Relaxed structures from a DFT study of interstitial Mo in Te (P3121)

They can include metastable forms and reference structures, such as a clean host or a free molecule. Learned potentials proposed many of the starting structures, and made any amorphous part.

A periodic cell (MoTe117, charge +2, atomic moments summing to 1.7 μB), relaxed in r2SCAN+rVV10:
118
Lattice="11.1806 11.6192 5.9455 -11.1806 11.6192 -5.9455 -6.7084 11.6192 11.8911" pbc="T T T"
Te -9.953 11.584 -3.992
Te -5.048 8.814 -1.966
Te -7.279 12.65 -2.003
Te -9.519 16.539 -2.006
Te -5.05 16.533 -2.007
Te -0.587 6.734 -0.006
Te -5.027 6.753 0.022
Te -7.282 10.596 -0.007
Te -2.809 10.599 0.007
Te -9.491 14.462 -0.024
Te -5.049 14.475 -0.01
Te -7.285 18.343 0.001
Te -11.737 18.362 -0.019
Te -2.834 18.357 -0.015
Te -0.576 22.184 -0.007
Te -0.363 14.579 0.156
Te -12.055 15.377 1.808
Te -1.011 3.874 1.952
Te 3.44 3.87 1.965
Te -3.233 7.784 1.989
Te 1.21 7.817 1.977
Te -1.057 11.591 2.027
Te -5.502 11.661 1.966
Te 3.418 11.683 2.016
Te -7.728 15.515 1.978
Te -3.322 15.522 2.001
Te -14.458 19.329 1.963
Te -9.971 19.38 1.972
Te -5.489 19.382 1.972
Te -1.044 19.352 1.973
Te 3.46 19.356 2.008
Te -3.239 23.237 1.955
Te 1.292 15.604 2.244
Te -2.784 4.933 3.925
Te -5.043 8.888 3.92
Te -2.813 20.409 3.947
Te -5.036 24.27 3.925
Te -0.557 24.28 3.936
Te -0.6 8.848 3.966
Te 3.893 8.791 3.965
Te -7.302 12.66 3.958
Te -2.839 12.659 3.978
Te 1.63 12.695 4.017
Te 6.122 12.678 3.966
Te -9.534 16.527 3.951
Te -5.094 16.541 3.988
Te -11.778 20.388 3.953
Te -7.278 20.404 3.959
Te 1.668 20.376 3.974
Te -0.615 16.573 4.085
Te 3.94 16.576 4.069
Te -7.435 25.913 5.834
Te -2.716 26.04 5.839
Te -7.308 10.587 5.94
Te -2.838 10.583 5.943
Te 6.119 10.595 5.935
Te -9.541 14.475 5.948
Te 8.36 14.454 5.945
Te -7.274 18.341 5.943
Te -14.006 22.181 5.95
Te -9.593 22.166 5.914
Te -4.991 22.203 5.899
Te -0.575 22.21 5.943
Te 1.653 10.592 5.959
Te 3.894 14.442 5.993
Te -5.081 14.457 5.961
Te -0.612 14.454 6.003
Te -2.847 18.349 5.957
Te 1.66 18.335 5.987
Te -11.725 18.374 5.99
Te -5.454 27.218 7.595
Te -3.102 23.197 7.786
Te -5.517 11.587 7.937
Te -1.057 11.607 7.927
Te 3.456 11.611 7.922
Te -7.736 15.487 7.91
Te -3.294 15.492 7.94
Te 5.678 15.496 7.946
Te -9.945 19.411 7.946
Te -5.499 19.373 7.929
Te -1.041 19.359 7.935
Te -12.207 23.223 7.913
Te -7.826 23.209 7.891
Te 1.26 23.226 7.921
Te -10.017 27.075 7.891
Te 1.189 15.495 7.955
Te 3.46 19.366 7.956
Te -5.144 24.09 9.735
Te -7.241 28.135 9.745
Te -2.651 28.076 9.827
Te -7.293 12.633 9.909
Te -2.84 12.638 9.915
Te 1.638 12.657 9.908
Te -9.518 16.534 9.908
Te -5.08 16.524 9.914
Te -0.611 16.528 9.92
Te 3.851 16.463 9.909
Te -7.297 20.406 9.907
Te -2.818 20.393 9.913
Te 1.647 20.392 9.913
Te -0.554 24.229 9.885
Te -9.512 24.297 9.928
Te -5.045 31.922 9.924
Mo -5.023 26.709 10.268
Te 6.121 18.434 11.808
Te -5.06 14.444 11.883
Te -0.634 14.437 11.87
Te -2.829 18.336 11.892
Te 1.638 18.335 11.892
Te -0.587 22.197 11.893
Te -2.768 26.062 11.859
Te -5.027 29.857 11.931
Te -5.044 22.177 11.993
Te -1.035 19.375 13.868
Te 3.406 19.428 13.851
Te 1.189 23.258 13.867
Te -0.974 27.225 14.035
Te 1.626 20.431 15.853

A periodic cell (MoTe117), relaxed in r2SCAN+rVV10:
118
Lattice="11.1806 11.6192 5.9455 -11.1806 11.6192 -5.9455 -6.7084 11.6192 11.8911" pbc="T T T"
Te -10.02 11.605 -3.952
Te -7.381 12.693 -1.951
Te -9.6 16.52 -1.996
Te -5.084 16.541 -2.007
Te -5.145 8.864 -1.889
Te -7.347 18.317 -0.106
Te -0.685 6.649 0.005
Te -5.089 6.756 0.009
Te -7.362 10.641 0.016
Te -9.608 14.46 -0.011
Te -5.147 14.516 0.023
Te -0.624 14.487 0.002
Te -11.822 18.313 -0.025
Te -2.8 18.337 -0.029
Te -0.614 22.218 -0.003
Te -2.95 10.634 0.06
Te -5.515 19.355 1.819
Te 1.11 7.703 1.949
Te -9.99 19.361 1.911
Te -1.073 3.837 1.978
Te 3.378 3.863 1.975
Te -3.28 7.749 1.983
Te -5.568 11.662 1.998
Te -1.097 11.653 1.998
Te 3.521 11.717 2.037
Te -12.237 15.488 1.971
Te -7.837 15.497 1.977
Te -3.305 15.511 1.982
Te 1.19 15.509 1.968
Te -14.458 19.39 1.981
Te -1.018 19.37 1.97
Te 3.451 19.405 1.991
Te -3.35 23.179 2.021
Te -7.295 20.491 3.675
Te 3.858 8.784 3.899
Te -9.637 16.514 3.939
Te 3.871 16.578 3.94
Te -11.738 20.385 3.922
Te -2.858 4.867 3.965
Te -5.069 8.8 3.965
Te -0.622 8.763 3.954
Te -7.366 12.682 3.989
Te -2.866 12.669 3.991
Te 1.643 12.724 3.951
Te 6.149 12.69 3.977
Te -5.056 16.538 3.967
Te -0.594 16.547 3.955
Te -2.824 20.315 3.959
Te 1.637 20.408 3.96
Te -5.129 24.163 3.994
Te -0.643 24.252 3.97
Te -7.305 18.589 5.79
Te 1.636 10.649 5.89
Te 6.1 10.585 5.913
Te -9.591 14.482 5.93
Te -0.614 14.483 5.939
Te 3.876 14.513 5.92
Te -2.746 18.274 5.948
Te 1.66 18.34 5.947
Te -11.724 18.395 5.94
Te -0.631 22.183 5.938
Te -7.283 26.146 5.895
Te -2.87 26.057 5.946
Te -7.32 10.62 5.956
Te -2.84 10.606 5.959
Te 8.315 14.377 5.984
Te -5.103 14.501 5.961
Te -5.243 21.983 5.984
Te -14.026 22.215 5.95
Te -9.62 22.203 5.951
Mo -7.79 20.681 7.536
Te 3.438 11.723 7.84
Te -5.535 11.647 7.942
Te -1.04 11.643 7.924
Te -7.801 15.518 7.9
Te 1.177 15.513 7.919
Te 5.677 15.501 7.908
Te -0.973 19.345 7.922
Te 3.44 19.378 7.935
Te -3.438 23.145 7.912
Te 1.132 23.237 7.92
Te -10.001 27.102 7.925
Te -5.516 27.126 7.917
Te -3.335 15.516 7.959
Te -5.499 19.297 8.046
Te -12.286 23.255 7.96
Te -7.981 23.364 7.967
Te -9.884 19.263 8.119
Te 1.694 12.745 9.792
Te -7.321 12.672 9.918
Te -2.832 12.652 9.913
Te -9.562 16.459 9.946
Te -0.607 16.523 9.926
Te 3.897 16.573 9.876
Te -2.726 20.402 9.916
Te 1.646 20.414 9.919
Te -5.12 24.242 9.912
Te -0.672 24.256 9.893
Te -7.3 28.155 9.899
Te -2.81 28.19 9.91
Te -5.068 32.033 9.911
Te -5.142 16.521 9.956
Te -7.096 20.644 10.105
Te -9.764 24.347 10.057
Te -5.107 14.415 11.907
Te -0.599 14.45 11.889
Te -2.812 18.337 11.877
Te 1.652 18.352 11.888
Te 6.115 18.361 11.884
Te -0.602 22.211 11.884
Te -2.811 26.135 11.881
Te -5.047 29.98 11.896
Te -4.961 22.28 11.986
Te -1.03 19.364 13.857
Te 3.45 19.374 13.861
Te 1.194 23.26 13.874
Te -1.035 27.15 13.868
Te 1.66 20.404 15.837

A periodic cell (MoTe117, charge -2), relaxed in r2SCAN+rVV10:
118
Lattice="11.1806 11.6192 5.9455 -11.1806 11.6192 -5.9455 -6.7084 11.6192 11.8911" pbc="T T T"
Te -9.882 11.603 -3.994
Te -5.035 8.784 -2.024
Te -7.188 12.619 -2.015
Te -9.52 16.486 -1.984
Te -5.032 16.531 -1.983
Te -11.852 18.22 -0.067
Te -5.043 6.722 -0.027
Te -0.593 6.736 -0.021
Te -7.22 10.581 -0.004
Te -2.79 10.627 -0.002
Te -9.525 14.429 -0.003
Te -5.042 14.483 -0.009
Te -7.319 18.339 0.02
Te -2.909 18.392 0.04
Te -0.507 22.2 -0.028
Te -0.749 14.566 0.116
Te 1.194 7.735 1.934
Te -10.061 19.275 1.923
Te -3.285 23.234 1.86
Te -1.107 3.829 2.045
Te 3.467 3.835 1.999
Te -3.252 7.702 1.971
Te -5.446 11.63 1.985
Te -1.012 11.621 2
Te 3.416 11.601 1.973
Te -12.269 15.417 2.009
Te -7.744 15.481 1.977
Te -3.294 15.543 2
Te 1.138 15.538 2.047
Te -14.405 19.334 1.989
Te 3.473 19.332 1.969
Te -5.597 19.414 2.021
Te -1.071 19.383 1.998
Te -5.103 24.335 3.746
Te -5.052 8.736 3.931
Te -0.626 8.705 3.939
Te 6.138 12.656 3.929
Te -11.919 20.217 3.885
Te -9.67 24.059 3.938
Te -0.521 24.181 3.941
Te -2.933 4.768 4.018
Te 3.87 8.76 3.954
Te 1.631 12.611 3.964
Te -7.244 12.651 3.971
Te -2.81 12.661 3.981
Te -9.547 16.498 3.958
Te -5.118 16.582 3.996
Te -0.626 16.552 4.043
Te 3.9 16.557 3.974
Te -7.465 20.447 3.999
Te -2.821 20.431 3.979
Te 1.693 20.414 3.96
Te -9.726 21.956 5.82
Te 1.567 10.506 5.898
Te -7.268 10.582 5.947
Te -2.833 10.589 5.93
Te 6.088 10.565 5.88
Te 3.872 14.471 5.924
Te 8.369 14.462 5.938
Te -11.797 18.209 5.903
Te -0.389 22.118 5.907
Te -13.967 22.173 5.946
Te -4.988 22.488 5.943
Te -7.322 25.733 5.913
Te -9.486 14.452 5.956
Te -5.047 14.502 5.959
Te -0.551 14.482 6.001
Te -7.333 18.394 5.967
Te -2.843 18.38 5.974
Te 1.669 18.352 5.958
Te -2.992 25.797 6.059
Mo -5.23 24.784 7.656
Te 3.348 11.545 7.894
Te -5.452 11.603 7.911
Te -1.007 11.584 7.941
Te 5.651 15.523 7.906
Te -9.955 19.394 7.882
Te -5.531 19.434 7.922
Te 3.472 19.361 7.923
Te -12.075 23.174 7.862
Te 1.339 23.21 7.902
Te -9.917 27.089 7.923
Te -7.684 15.507 7.96
Te -3.269 15.523 7.957
Te 1.26 15.52 7.97
Te -1.071 19.387 7.97
Te -3.057 23.167 8.026
Te -7.477 23.302 8.021
Te -5.446 27.354 8.126
Te -2.797 12.627 9.921
Te -7.237 12.651 9.895
Te -0.562 16.524 9.937
Te -9.434 16.576 9.935
Te -5.05 16.577 9.944
Te 1.682 20.368 9.911
Te -7.282 20.544 9.865
Te -2.878 20.477 9.946
Te -9.439 24.321 9.927
Te -0.448 24.261 9.921
Te -5.027 32 9.907
Te 3.915 16.394 9.959
Te -2.763 28.136 9.955
Te -7.445 28.24 10.063
Te -4.896 24.69 10.234
Te 6.096 18.318 11.845
Te -0.542 14.438 11.899
Te -5.039 14.477 11.907
Te -2.845 18.304 11.906
Te 1.663 18.302 11.898
Te -5.078 22.216 11.867
Te -0.544 22.194 11.893
Te -5.081 29.951 11.909
Te -2.675 26.11 12.01
Te -1.046 19.35 13.866
Te 3.448 19.352 13.877
Te 1.242 23.236 13.872
Te -0.895 27.187 13.973
Te 1.653 20.419 15.854

A periodic cell (MoTe117, charge -4), relaxed in r2SCAN+rVV10:
118
Lattice="11.1806 11.6192 5.9455 -11.1806 11.6192 -5.9455 -6.7084 11.6192 11.8911" pbc="T T T"
Te -9.848 11.706 -3.878
Te -5.033 9.176 -2.039
Te -5.051 16.487 -1.987
Te -7.469 12.898 -1.859
Te -9.623 16.653 -1.912
Te -5.017 6.842 -0.091
Te -7.395 10.8 0.015
Te -5.183 14.415 -0.035
Te -0.594 14.406 -0.008
Te -11.879 18.33 -0.01
Te -7.223 18.347 0.007
Te -2.696 18.278 -0.021
Te -0.629 6.654 0.119
Te -2.946 10.518 0.148
Te -9.703 14.632 0.097
Te -0.473 22.22 0.064
Te -3.236 7.639 1.939
Te -3.3 15.422 1.932
Te -5.3 19.305 1.895
Te -1.009 3.746 2.05
Te 1.137 7.747 2.007
Te 3.412 11.59 1.983
Te -5.563 11.693 2.02
Te -12.234 15.496 1.981
Te 1.179 15.465 1.991
Te -7.812 15.563 2.029
Te -14.512 19.285 1.953
Te -10.114 19.341 1.971
Te -0.938 19.34 1.967
Te 3.469 19.433 1.993
Te -3.209 23.215 1.966
Te 3.414 3.901 2.058
Te -1.127 11.605 2.05
Te -7.122 20.333 3.848
Te -5.053 8.733 3.935
Te -5.019 16.52 3.949
Te -12.022 20.286 3.91
Te -5.019 24.267 3.942
Te -2.857 4.853 3.967
Te -0.647 8.807 3.98
Te 3.959 8.765 3.967
Te -7.339 12.716 4.03
Te -2.878 12.677 4.025
Te 1.651 12.657 3.969
Te 6.11 12.655 3.981
Te -0.585 16.529 3.987
Te -9.611 16.561 4.031
Te 3.826 16.586 3.965
Te -2.757 20.408 3.992
Te 1.646 20.509 3.965
Te -0.596 24.36 3.956
Te -9.435 21.811 5.533
Te 1.646 10.595 5.94
Te 6.165 10.565 5.949
Te 3.855 14.492 5.934
Te -11.941 18.236 5.864
Te -7.165 18.312 5.891
Te 1.676 18.424 5.946
Te -4.867 22.177 5.906
Te -7.432 25.915 5.911
Te -7.31 10.607 5.969
Te -2.866 10.577 5.97
Te 8.372 14.402 6.015
Te -9.564 14.502 6.026
Te -5.064 14.514 5.999
Te -0.566 14.492 5.982
Te -2.76 18.348 5.991
Te -13.941 22.199 5.965
Te -0.514 22.25 5.969
Te -2.829 26.043 5.954
Te -9.85 19.13 7.716
Te -7.469 23.391 7.667
Te -11.882 23.225 7.844
Te -1.057 11.613 7.934
Te 3.429 11.62 7.913
Te 5.615 15.489 7.922
Te -5.56 19.458 7.883
Te 3.509 19.453 7.875
Te 1.275 23.304 7.948
Te -5.573 27.033 7.861
Te -9.968 27.101 7.916
Te -5.516 11.62 7.955
Te -7.758 15.509 8.014
Te 1.236 15.538 7.984
Te -3.331 15.563 8.003
Te -0.985 19.38 7.96
Te -3.117 23.234 7.956
Mo -9.608 21.715 8.103
Te -7.521 20.661 9.657
Te -9.468 23.979 9.802
Te -2.815 12.63 9.932
Te 1.626 12.676 9.879
Te -0.589 16.515 9.937
Te 3.837 16.554 9.865
Te -2.799 20.386 9.938
Te 1.723 20.413 9.875
Te -0.558 24.287 9.949
Te -7.304 28.072 9.875
Te -2.964 28.087 9.91
Te -5.087 31.979 9.917
Te -7.273 12.647 9.965
Te -9.52 16.535 10.036
Te -5.159 16.633 10.018
Te -4.906 24.301 9.956
Te 6.03 18.257 11.809
Te -0.562 14.375 11.924
Te -2.808 18.323 11.93
Te 1.659 18.288 11.856
Te -5.099 22.208 11.884
Te -0.569 22.209 11.915
Te -2.885 26.026 11.89
Te -5.041 29.958 11.895
Te -5.055 14.499 11.955
Te 3.48 19.324 13.829
Te -0.974 19.352 13.875
Te 1.204 23.248 13.903
Te -1.097 27.147 13.893
Te 1.731 20.351 15.848

A periodic cell (MoTe117, charge -3, atomic moments summing to 0.8 μB), relaxed in r2SCAN+rVV10:
118
Lattice="11.1806 11.6192 5.9455 -11.1806 11.6192 -5.9455 -6.7084 11.6192 11.8911" pbc="T T T"
Te -10.022 11.639 -3.941
Te -9.593 16.546 -1.973
Te -5.015 16.474 -1.977
Te -7.34 12.704 -1.934
Te -5.092 8.793 -1.831
Te -7.087 18.123 -0.088
Te -0.602 6.696 0.028
Te -5.032 14.415 0.05
Te -9.551 14.485 0.014
Te -0.559 14.466 -0.006
Te -2.7 18.218 -0.017
Te -0.584 22.155 0.033
Te -5.104 6.651 0.066
Te -7.358 10.643 0.072
Te -2.838 10.568 0.053
Te -11.683 18.408 0.065
Te -9.562 19.728 1.668
Te 1.208 15.604 1.943
Te -5.316 19.139 1.872
Te -1.101 3.816 2.032
Te 3.376 3.871 1.983
Te -3.326 7.705 2.037
Te 1.17 7.735 2.002
Te -1.067 11.647 2.008
Te 3.418 11.634 1.978
Te -7.776 15.541 1.975
Te -3.309 15.471 2.023
Te -12.145 15.551 2.034
Te -1.021 19.331 1.99
Te -14.338 19.372 1.974
Te 3.42 19.479 1.995
Te -3.294 23.152 2.018
Te -5.619 11.667 2.066
Te -7.129 20.608 3.569
Te 1.635 12.842 3.862
Te -0.589 16.582 3.934
Te 3.967 16.569 3.878
Te -9.619 16.78 3.879
Te -11.896 20.507 3.901
Te -2.86 4.865 4.044
Te 3.945 8.664 3.951
Te -5.104 8.764 3.999
Te -0.592 8.793 3.994
Te 6.091 12.52 4.006
Te -2.875 12.696 3.968
Te -5.17 16.544 3.997
Te -2.84 20.337 3.962
Te 1.623 20.442 3.994
Te -5.078 24.237 3.976
Te -0.649 24.249 4.01
Te -7.467 12.73 4.067
Mo -9.411 19.423 4.302
Te -9.634 21.961 5.815
Te 1.621 10.78 5.854
Te -0.606 14.488 5.937
Te 3.822 14.485 5.889
Te 1.645 18.336 5.947
Te -5.123 22.121 5.933
Te -7.262 25.986 5.938
Te 6.115 10.456 5.995
Te -2.862 10.612 5.954
Te 8.313 14.325 6.021
Te -5.14 14.444 5.964
Te -7.648 18.087 6.039
Te -2.881 18.269 5.96
Te -11.602 18.549 5.993
Te -0.609 22.165 5.978
Te -14.178 22.313 5.997
Te -2.804 26.055 6.007
Te -9.661 14.157 6.08
Te 3.364 11.912 7.815
Te -5.577 11.598 7.932
Te -1.118 11.709 7.922
Te 5.638 15.446 7.92
Te -3.343 15.494 7.923
Te 1.17 15.486 7.939
Te -5.698 19.333 7.858
Te -1.081 19.306 7.933
Te 3.407 19.357 7.949
Te -7.792 23.11 7.886
Te -3.333 23.177 7.934
Te -9.94 27.016 7.895
Te -5.466 27.067 7.903
Te -7.874 15.188 7.996
Te -12.329 23.23 7.954
Te 1.151 23.218 7.986
Te -9.945 19.4 8.162
Te -7.375 12.633 9.923
Te 1.581 12.625 9.882
Te -2.927 12.728 9.924
Te -0.614 16.489 9.929
Te 3.867 16.454 9.913
Te -5.123 16.574 9.882
Te -7.291 20.409 9.944
Te -2.849 20.369 9.9
Te 1.608 20.36 9.933
Te -9.516 24.194 9.891
Te -5.098 24.272 9.892
Te -7.274 28.139 9.883
Te -2.779 28.179 9.929
Te -5.03 32.038 9.873
Te -9.559 16.379 9.959
Te -0.625 24.225 9.979
Te -0.605 14.41 11.909
Te -5.116 14.501 11.879
Te -2.862 18.28 11.878
Te 1.66 18.257 11.901
Te 6.123 18.303 11.909
Te -0.655 22.041 11.936
Te -5.079 22.227 11.892
Te 3.828 22.174 11.915
Te -2.804 26.088 11.877
Te -5.014 30.01 11.884
Te -1.021 19.243 13.846
Te -0.955 27.008 13.841
Te 3.458 19.316 13.851
Te 1.134 22.975 13.952
Te 1.645 20.368 15.823

A periodic cell (MoTe117, charge -1, atomic moments summing to 0.8 μB), relaxed in r2SCAN+rVV10:
118
Lattice="11.1806 11.6192 5.9455 -11.1806 11.6192 -5.9455 -6.7084 11.6192 11.8911" pbc="T T T"
Te -9.9 11.589 -3.997
Te -5.055 8.757 -2.011
Te -7.221 12.611 -2
Te -9.537 16.481 -1.983
Te -5.066 16.52 -1.982
Te -11.849 18.235 -0.058
Te -5.054 6.701 -0.025
Te -0.61 6.707 -0.009
Te -7.242 10.57 0.003
Te -2.804 10.617 0.004
Te -9.536 14.427 -0.005
Te -5.052 14.476 -0.004
Te -7.331 18.33 0.014
Te -2.921 18.386 0.027
Te -0.536 22.185 -0.026
Te -0.8 14.593 0.124
Te 1.188 7.724 1.944
Te -10.058 19.283 1.93
Te -3.265 23.216 1.875
Te -1.115 3.834 2.044
Te 3.442 3.841 1.989
Te -3.268 7.709 1.966
Te -5.471 11.622 1.99
Te -1.019 11.61 1.994
Te 3.404 11.595 1.956
Te -12.284 15.427 2.011
Te -7.753 15.477 1.973
Te -3.31 15.543 2.009
Te 1.117 15.532 2.041
Te -14.417 19.337 1.988
Te 3.478 19.309 1.965
Te -5.586 19.387 2.01
Te -1.075 19.363 1.986
Te -5.062 24.328 3.765
Te -5.064 8.741 3.933
Te -0.624 8.706 3.941
Te 6.122 12.638 3.927
Te -11.902 20.233 3.906
Te -9.662 24.061 3.92
Te -0.523 24.155 3.938
Te -2.939 4.817 4.001
Te 3.861 8.75 3.953
Te -7.276 12.637 3.97
Te -2.816 12.645 3.976
Te 1.627 12.603 3.952
Te -9.551 16.492 3.953
Te -0.637 16.537 4.045
Te 3.897 16.517 3.964
Te -5.141 16.562 4.005
Te -7.435 20.419 3.982
Te -2.828 20.389 3.976
Te 1.698 20.371 3.957
Te -9.704 21.988 5.793
Te 1.569 10.505 5.892
Te -7.287 10.569 5.938
Te -2.848 10.573 5.924
Te 6.092 10.561 5.887
Te 3.867 14.448 5.922
Te 8.356 14.46 5.934
Te -11.789 18.207 5.919
Te -0.391 22.077 5.882
Te -13.984 22.168 5.949
Te -5.046 22.432 5.925
Te -7.378 25.748 5.945
Te -9.506 14.458 5.953
Te -5.065 14.481 5.955
Te -0.57 14.465 5.994
Te 1.673 18.318 5.956
Te -7.358 18.372 5.96
Te -2.861 18.351 5.968
Te -2.978 25.847 6.035
Mo -5.244 24.811 7.644
Te 3.351 11.535 7.877
Te -5.486 11.593 7.911
Te -1.033 11.575 7.934
Te -7.704 15.485 7.948
Te -3.284 15.499 7.948
Te 5.652 15.488 7.908
Te 3.465 19.324 7.936
Te -9.974 19.362 7.893
Te -5.562 19.404 7.922
Te -12.126 23.182 7.888
Te -3.086 23.171 7.876
Te 1.289 23.188 7.898
Te -9.951 27.089 7.935
Te 1.239 15.488 7.965
Te -1.067 19.358 7.951
Te -7.557 23.294 8.007
Te -5.451 27.373 8.119
Te -7.27 12.627 9.898
Te -2.819 12.614 9.92
Te -5.074 16.541 9.927
Te -0.577 16.495 9.932
Te -9.464 16.551 9.932
Te 1.67 20.343 9.911
Te -2.872 20.433 9.918
Te -7.312 20.467 9.898
Te -0.545 24.22 9.884
Te -9.464 24.307 9.936
Te -5.039 31.992 9.901
Te 3.924 16.351 9.987
Te -2.783 28.134 9.956
Te -7.458 28.248 10.057
Te -5.049 24.687 10.224
Te 6.093 18.319 11.843
Te -5.079 22.211 11.849
Te -0.568 14.432 11.902
Te -5.063 14.464 11.898
Te -2.853 18.316 11.894
Te 1.65 18.291 11.896
Te -0.583 22.173 11.876
Te -5.085 29.949 11.904
Te -2.745 26.101 11.977
Te -1.058 19.34 13.865
Te 3.432 19.344 13.875
Te 1.206 23.219 13.851
Te -0.922 27.135 13.953
Te 1.637 20.413 15.848

A periodic cell (MoTe117, charge +1, atomic moments summing to 0.9 μB), relaxed in r2SCAN+rVV10:
118
Lattice="11.1806 11.6192 5.9455 -11.1806 11.6192 -5.9455 -6.7084 11.6192 11.8911" pbc="T T T"
Te -10.026 11.6 -3.96
Te -7.379 12.696 -1.959
Te -9.58 16.517 -1.994
Te -5.088 16.549 -2.011
Te -5.135 8.896 -1.877
Te -7.321 18.323 -0.085
Te -0.624 6.677 -0.018
Te -5.08 6.781 0.024
Te -7.326 10.632 0.014
Te -9.592 14.458 -0.006
Te -5.143 14.52 0.019
Te -0.61 14.484 0.012
Te -11.808 18.321 -0.024
Te -2.809 18.325 -0.031
Te -0.621 22.196 -0.003
Te -3.014 10.717 0.13
Te -5.476 19.345 1.845
Te -9.985 19.359 1.916
Te -1.053 3.85 1.97
Te 3.38 3.852 1.969
Te 1.148 7.721 1.956
Te -3.265 7.764 1.993
Te -5.559 11.681 2.013
Te -1.102 11.673 2.034
Te 3.485 11.667 2
Te -12.236 15.489 1.964
Te -7.815 15.492 1.979
Te -3.279 15.493 1.974
Te 1.224 15.489 1.968
Te -1.005 19.345 1.96
Te -14.459 19.391 1.993
Te 3.432 19.397 1.994
Te -3.336 23.184 2.01
Te -7.247 20.484 3.722
Te 3.866 8.778 3.903
Te 1.656 12.693 3.943
Te -9.619 16.52 3.94
Te 3.879 16.57 3.945
Te -2.801 20.303 3.947
Te -11.712 20.417 3.93
Te -2.837 4.877 3.962
Te -5.059 8.804 3.975
Te -0.606 8.77 3.953
Te -7.388 12.68 4.009
Te -2.871 12.677 4.029
Te 6.132 12.673 3.965
Te -5.042 16.502 3.958
Te -0.559 16.512 3.963
Te 1.633 20.404 3.97
Te -5.11 24.205 3.974
Te -0.639 24.251 3.967
Te -7.337 18.52 5.811
Te 1.645 10.623 5.896
Te 6.101 10.582 5.91
Te -0.591 14.442 5.949
Te -9.597 14.49 5.94
Te 3.901 14.509 5.922
Te -2.704 18.235 5.91
Te -11.723 18.405 5.919
Te -0.625 22.186 5.938
Te -2.862 26.066 5.941
Te -7.255 26.156 5.9
Te -7.32 10.605 5.956
Te -2.84 10.593 5.976
Te 8.326 14.38 5.985
Te -5.11 14.476 5.959
Te 1.666 18.342 5.959
Te -5.213 22.043 5.964
Te -14.023 22.214 5.953
Te -9.604 22.261 5.989
Mo -7.759 20.711 7.562
Te 3.466 11.683 7.838
Te -5.47 19.288 7.823
Te -5.543 11.636 7.944
Te -1.039 11.633 7.932
Te -7.809 15.516 7.914
Te -3.31 15.481 7.939
Te 1.206 15.463 7.941
Te 5.694 15.514 7.908
Te -1.002 19.337 7.917
Te 3.434 19.387 7.946
Te -3.418 23.16 7.919
Te 1.136 23.235 7.922
Te -9.999 27.106 7.925
Te -5.501 27.134 7.926
Te -12.29 23.264 7.964
Te -7.927 23.403 7.99
Te -9.943 19.267 8.126
Te 1.72 12.749 9.786
Te -7.341 12.647 9.918
Te -2.834 12.65 9.916
Te -5.113 16.514 9.916
Te -0.601 16.502 9.926
Te 3.913 16.587 9.882
Te -2.846 20.35 9.871
Te 1.627 20.412 9.925
Te -5.129 24.236 9.912
Te -0.663 24.265 9.892
Te -7.291 28.154 9.906
Te -2.789 28.192 9.922
Te -5.069 32.032 9.919
Te -9.564 16.46 9.962
Te -9.754 24.388 10.076
Te -7.346 20.702 10.173
Te -5.11 14.427 11.89
Te -0.592 14.442 11.891
Te -2.838 18.301 11.863
Te 1.651 18.342 11.885
Te 6.125 18.361 11.893
Te -5.033 22.238 11.948
Te -0.622 22.215 11.873
Te -2.801 26.117 11.882
Te -5.051 29.967 11.9
Te -1.049 19.35 13.833
Te 3.44 19.363 13.863
Te 1.179 23.237 13.856
Te -1.03 27.137 13.87
Te 1.647 20.39 15.833
